Relaxed structures: CoNi3Si8

In CoNi3Si8, one Si atom in 16 (next to 4 Ni) was replaced by Ga, As or Sb. All runs used one cell of 24 atoms, in which the atoms and the lattice relaxed.

CoNi3Si8 (Pmmm), relaxed in PBEsol (VASP):
{"group": "Pmmm", "cell": {"a": 3.787, "b": 5.354, "c": 7.57}, "sites": [["Co", "1c", 0, 0, 0.5], ["Ni", "1a", 0, 0, 0], ["Ni", "2t", 0.5, 0.5, 0.2483], ["Si", "2o", 0.5, 0.2488, 0], ["Si", "2p", 0.5, 0.2471, 0.5], ["Si", "4u", 0, 0.2483, 0.2533]]}

Ga substituting for Si (next to 4 Ni) in CoNi3Si8 (Pmmm), 1 in 16, relaxed in PBEsol (VASP):
{"group": "Fmm2", "cell": {"a": 7.574, "b": 15.21, "c": 10.707}, "sites": [["Co", "8b", 0.25, 0.25, 0.2492], ["Ga", "4a", 0, 0, 0.6251], ["Ni", "8c", 0, 0.1235, 0.9996], ["Ni", "8c", 0, 0.1287, 0.4978], ["Ni", "8d", 0.2438, 0, 0.2536], ["Si", "4a", 0, 0, 0.1255], ["Si", "4a", 0, 0, 0.3784], ["Si", "4a", 0, 0, 0.8745], ["Si", "8c", 0, 0.2485, 0.8724], ["Si", "8c", 0, 0.2487, 0.1259], ["Si", "16e", 0.2495, 0.127, 0.3735], ["Si", "16e", 0.2499, 0.1264, 0.6264]]}

As substituting for Si (next to 4 Ni) in CoNi3Si8 (Pmmm), 1 in 16, relaxed in PBEsol (VASP):
{"group": "Fmm2", "cell": {"a": 7.62, "b": 15.225, "c": 10.797}, "sites": [["As", "4a", 0, 0, 0.625], ["Co", "8b", 0.25, 0.25, 0.2509], ["Ni", "8c", 0, 0.1249, 0.9995], ["Ni", "8c", 0, 0.1279, 0.4974], ["Ni", "8d", 0.2455, 0, 0.2521], ["Si", "4a", 0, 0, 0.1251], ["Si", "4a", 0, 0, 0.3718], ["Si", "4a", 0, 0, 0.8789], ["Si", "8c", 0, 0.2493, 0.8724], ["Si", "8c", 0, 0.2498, 0.6275], ["Si", "16e", 0.2452, 0.1291, 0.1258], ["Si", "16e", 0.2498, 0.1269, 0.3741]]}

Sb substituting for Si (next to 4 Ni) in CoNi3Si8 (Pmmm), 1 in 16, relaxed in PBEsol (VASP):
{"group": "Fmm2", "cell": {"a": 7.684, "b": 15.322, "c": 10.896}, "sites": [["Co", "8b", 0.25, 0.25, 0.2503], ["Ni", "8c", 0, 0.125, 0.9995], ["Ni", "8c", 0, 0.1312, 0.4952], ["Ni", "8d", 0.2413, 0, 0.2551], ["Sb", "4a", 0, 0, 0.6251], ["Si", "4a", 0, 0, 0.1258], ["Si", "4a", 0, 0, 0.3708], ["Si", "4a", 0, 0, 0.8828], ["Si", "8c", 0, 0.248, 0.8705], ["Si", "8c", 0, 0.2497, 0.6277], ["Si", "16e", 0.2415, 0.1309, 0.1254], ["Si", "16e", 0.2498, 0.1279, 0.3743]]}
